Computed properties of SrCa2Mg3O6 (C2/m)

SrCa2Mg3O6 was modelled from SrCa5O6 (C2/m) by replacing 60% of the Ca by Mg in an ordered pattern.

HSE06: hybrid DFT (VASP), gave the structure
r2SCAN: meta-GGA DFT (VASP), relaxed for itself
SevenNet-l3i5+D3(BJ): machine-learned potential, relaxed for itself

Computing times, on virtual CPUs of a shared Intel Xeon server
Method | k-points | One run
HSE06 (VASP) | 3×3×3 | not given
r2SCAN (VASP) | 6×6×5 | not given
SCAN (VASP) | 6×6×5 | not given
TASK (GPAW) | 6×6×5 | 15 min on 4 CPUs
RS-DDH (VASP) | 3×3×3 | not given
HSE06+BSE (VASP) | 5×5×4 | not given
SevenNet-l3i5+D3(BJ) | n/a | 1.2 s on 1 CPU
One run is the wall time to compute the 12-atom cell from scratch, at fixed geometry with those k-points, plus any analysis of its bands, orbitals and charges, which differs between methods. One run of RS-DDH (VASP) leaves out the run for its permittivity. Semilocal runs correct the energies, forces and stresses of HSE06 (VASP) for a coarse k-mesh, and a single run's time leaves them out. The time of a method with +BSE in its name includes its semilocal bands and screening, but not the run whose gap it borrows.

The HSE06 k-mesh is coarse, which can put its gap about 0.05 eV off.

Property | HSE06 | r2SCAN | SevenNet-l3i5+D3(BJ)
Band gap (eV) | 5.47 | 4.64 | n/a
Formation energy (eV/atom) | −2.738 | −2.932 | −2.786
Volume per atom (Å³) | 12.26 | 12.27 | 12.19
Bulk modulus (GPa) | n/a | n/a | 114
Harmonic-mean electron mass (m_e) | n/a | 0.372 | n/a
Harmonic-mean hole mass (m_e) | n/a | 0.93 | n/a

In HSE06 the gap is direct; the valence edge is mainly O p; the conduction edge is mainly O s and Mg s. Excitons were added by the Bethe-Salpeter equation (HSE06+BSE, in VASP), on PBEsol bands moved rigidly to the gap of HSE06. The equation's k-mesh and limited bands can put its refractive index 5% off, or 10% near the absorption edge. HSE06's gap is often 1 to 3 eV too narrow in a wide-gap crystal, and about 1 eV in a thin film, which puts the excitons too low by as much, and an index up to 15% too high. In HSE06+BSE, the mean refractive index at 589 nm is 1.97.

At 0 K, SevenNet-l3i5+D3(BJ) finds it unstable, with imaginary vibration at the zone centre (down to 79i cm⁻¹). Its HSE06 energy of mixing from SrCa5O6 and SrMg5O6 in the C2/m structure is +61 meV/atom.

The crystal is monoclinic, C2/m (No. 12), with a = 5.629 Å, b = 9.907 Å, c = 5.522 Å, β = 107.2°. Its sites are O 4i (0.711, 0, 0.257), 8j (0.273, 0.171, 0.241); Mg 2d (0, 1/2, 1/2), 4g (0, 0.341, 0); Ca 4h (0, 0.170, 1/2); Sr 2a (0, 0, 0). Sr has 6 O at 2.41 to 2.45 Å; Ca has 6 O at 2.25 to 2.45 Å; Mg has 6 O at 2.04 to 2.40 Å.